Relaxed structures: TiGa3

In TiGa3, every Ga atom was replaced by Al or Ge. Each began in the structure of TiGa3, and the atoms and the lattice relaxed within its symmetry.

TiGe3 (I4/mmm), unstable to distortion according to a learned potential, relaxed in LDA (Quantum ESPRESSO):
{"group": "I4/mmm", "cell": {"a": 3.773, "c": 9.017}, "sites": [["Ge", "2b", 0, 0, 0.5], ["Ge", "4d", 0, 0.5, 0.25], ["Ti", "2a", 0, 0, 0]]}

TiGe3 (I4/mmm), held on the lattice of TiGa3, relaxed in PBEsol (VASP):
{"group": "I4/mmm", "cell": {"a": 3.747, "c": 8.68}, "sites": [["Ge", "2b", 0, 0, 0.5], ["Ge", "4d", 0, 0.5, 0.25], ["Ti", "2a", 0, 0, 0]]}

TiGe3 (I4/mmm), held on the lattice of TiGa3, relaxed in LDA (Quantum ESPRESSO):
{"group": "I4/mmm", "cell": {"a": 3.7, "c": 8.588}, "sites": [["Ge", "2b", 0, 0, 0.5], ["Ge", "4d", 0, 0.5, 0.25], ["Ti", "2a", 0, 0, 0]]}
